Computed properties of Ba6Zn2GaIn3 (Immm)

This crystal was modelled from Ba2ZnIn (Fm-3m) by replacing 33.3% of the Zn by Hg in an ordered pattern, then replacing Hg by Ga.

Method
Structure relaxed by r2SCAN in a DFT program. Relaxed separately: the hybrid HSE06, PBEsol and the machine-learned potential PET-OMat-S.

Computing times, on virtual CPUs of a shared AMD EPYC server
Method | k-points | One run
r2SCAN | 6×6×6 | 1.9 min on 2 CPUs
PBEsol | 6×6×6 | 2.6 min on 1 CPU
r2SCAN+SOC | 6×6×6 | 82 s on 6 CPUs
HSE06 | 6×6×6 | 54 s on 16 CPUs
PET-OMat-S | n/a | under 1 s on 1 CPU
One run is the wall time to compute the 12-atom cell from scratch, at fixed geometry with those k-points, plus any analysis of its bands, orbitals and charges, which differs between methods.

HSE06 tends to make a metal's bands too wide and its moments too large, so a GGA is often nearer to measurement. The density of states is a broadened average over interpolated bands, and can be 20% or more from the value at the Fermi level itself.

Structure
The crystal is orthorhombic (Immm). Its primitive cell in POSCAR format:
Ba6Zn2GaIn3
1.0
0 5.9085 0
8.41 0 0
-4.205 -2.9542 -8.8577
Ga Zn In Ba
1 2 3 6
Direct
0 0 0
0.3349 0.3349 0.6698
0.6651 0.6651 0.3302
0 0.5 0
0.3348 0.8348 0.6697
0.6652 0.1652 0.3303
0.5 0.2504 0
0.8333 0.5835 0.6667
0.1667 0.9169 0.3333
0.5 0.7496 0
0.8333 0.0831 0.6667
0.1667 0.4165 0.3333

Properties
Method | Formation energy (eV/atom) | Volume per atom (Å³) | Bulk modulus (GPa) | Density of states within 0.4 eV of E_F (states/eV per atom)
r2SCAN | −0.369 | 36.68 | n/a | 0.72
HSE06 | −0.321 | 37.20 | n/a | 0.65
PBEsol | −0.306 | 34.34 | n/a | 0.74
PET-OMat-S | −0.307 | 37.40 | 23 | n/a

It has no band gap in r2SCAN. It has none in HSE06 either.

Stability
At 0 K, PET-OMat-S finds it unstable, with imaginary vibration in a supercell of 48 atoms (down to 26i cm⁻¹).